Pd4Pt4Sn (I4/mmm)

This crystal was derived from Pd8Sn (I4/mmm) by replacing 50% of the Pd by Pt in an ordered pattern.

How was it computed?
r2SCAN: meta-GGA DFT (VASP), gave the structure
PBEsol: plane-wave DFT (VASP), relaxed for itself
SevenNet-l3i5: machine-learned potential, relaxed for itself
optPBE-vdW: plane-wave DFT (VASP), relaxed for itself

Computing times, on virtual CPUs of a shared Intel Xeon server
Method | k-points | One run
r2SCAN (VASP) | 9×9×9 | not given
PBEsol (VASP) | 9×9×9 | not given
optPBE-vdW (VASP) | 9×9×9 | not given
SevenNet-l3i5 | n/a | 1 s on 1 CPU
PBEsol+DMFT (w2dynamics) | 10×10×10 | 18 min on 8 CPUs
One run is the wall time to compute the 9-atom cell from scratch, at fixed geometry with those k-points, plus any analysis of its bands, orbitals and charges, which differs between methods. DMFT's k-points and times are for primitive cells, which can have fewer atoms, and one run covers its bands and all the iterations of its loop.

optPBE-vdW is a nonlocal van der Waals functional whose exchange was fitted to molecular dimers. The density of states is a broadened average over interpolated bands, and can be 20% or more from the value at the Fermi level itself.

Where are the atoms?
The crystal is tetragonal (I4/mmm). Its primitive cell in extended XYZ format, in Å:
9
Lattice="-4.1818 4.1818 2.0072 4.1818 -4.1818 2.0072 4.1818 4.1818 -2.0072" pbc="T T T"
Pt 2.777 2.777 0
Pt 1.405 1.405 2.007
Pt 1.405 -1.405 2.007
Pt -1.405 1.405 2.007
Pd 2.791 0 0
Pd 5.573 0 0
Pd 0 2.791 0
Pd 0 5.573 0
Sn 0 0 0

What does the calculation predict?
Formation energy (eV/atom): r2SCAN gives −0.198, PBEsol gives −0.201, SevenNet-l3i5 gives −0.214, optPBE-vdW gives −0.176
Volume per atom (Å³): r2SCAN gives 15.60, PBEsol gives 15.24, SevenNet-l3i5 gives 16.06, optPBE-vdW gives 16.16
Bulk modulus (GPa): SevenNet-l3i5 gives 186
Density of states within 0.4 eV of E_F (states/eV per atom): r2SCAN gives 0.97, PBEsol gives 1.02, optPBE-vdW gives 1.10

It has no band gap in r2SCAN, and the states at the Fermi level are mainly Pd d and Pt d. Dynamical mean-field theory (PBEsol+DMFT in w2dynamics; U = 5.1 eV and J = 0.7 eV on Pd d) describes the paramagnet at 600 K. Such results depend on U and J. The paramagnet is a Fermi liquid. It has a mass enhancement of 1.1 and no large unscreened d moment.

What is known of its stability?
At 0 K, SevenNet-l3i5 finds no imaginary vibration in a supercell of 72 atoms. Its r2SCAN energy of mixing from Pd8Sn and Pt8Sn in the I4/mmm structure is +8 meV/atom.